Relaxed structures: PbTiCl3I3

Biaxial strain was applied to a sheet of PbTiCl3I3 in its plane. Positive strain is tensile. Only the atoms relaxed in the strained cells.

A sheet of PbTiCl3I3, relaxed in PBEsol (GPAW):
8
Lattice="7.2586 0 0 -3.6293 6.2862 0 0 0 15.9888" pbc="T T F"
Cl 2.683 0.411 6.483
Cl 5.562 2.118 6.483
Cl 2.644 3.757 6.483
Ti 3.629 2.095 7.676
Pb 0 0 7.812
I 4.726 0.199 9.471
I 1.439 2.093 9.471
I 4.723 3.993 9.471

A sheet of PbTiCl3I3, -1.6% biaxial strain in its plane, relaxed in PBEsol (GPAW):
8
Lattice="7.1428 0 0 -3.5714 6.1858 0 0 0 15.9888" pbc="T T F"
Cl 2.657 0.368 6.478
Cl 5.495 2.117 6.478
Cl 2.562 3.701 6.478
Ti 3.571 2.062 7.694
Pb 0 0 7.786
I 4.631 0.152 9.479
I 1.387 2.099 9.479
I 4.695 3.935 9.479

A sheet of PbTiCl3I3, -0.8% biaxial strain in its plane, relaxed in PBEsol (GPAW):
8
Lattice="7.2008 0 0 -3.6004 6.2361 0 0 0 15.9888" pbc="T T F"
Cl 2.665 0.392 6.48
Cl 5.529 2.112 6.48
Cl 2.607 3.732 6.48
Ti 3.6 2.079 7.685
Pb 0 0 7.803
I 4.675 0.173 9.474
I 1.413 2.101 9.474
I 4.713 3.962 9.474

A sheet of PbTiCl3I3, +0.8% biaxial strain in its plane, relaxed in PBEsol (GPAW):
8
Lattice="7.317 0 0 -3.6585 6.3367 0 0 0 15.9888" pbc="T T F"
Cl 2.704 0.427 6.486
Cl 5.595 2.128 6.486
Cl 2.677 3.781 6.486
Ti 3.658 2.112 7.667
Pb 0 0 7.819
I 4.78 0.228 9.469
I 1.466 2.083 9.469
I 4.729 4.026 9.469

A sheet of PbTiCl3I3, +1.6% biaxial strain in its plane, relaxed in PBEsol (GPAW):
8
Lattice="7.375 0 0 -3.6875 6.387 0 0 0 15.9888" pbc="T T F"
Cl 2.731 0.441 6.489
Cl 5.628 2.144 6.489
Cl 2.704 3.801 6.489
Ti 3.688 2.129 7.658
Pb 0 0 7.823
I 4.838 0.261 9.467
I 1.494 2.066 9.467
I 4.73 4.06 9.467
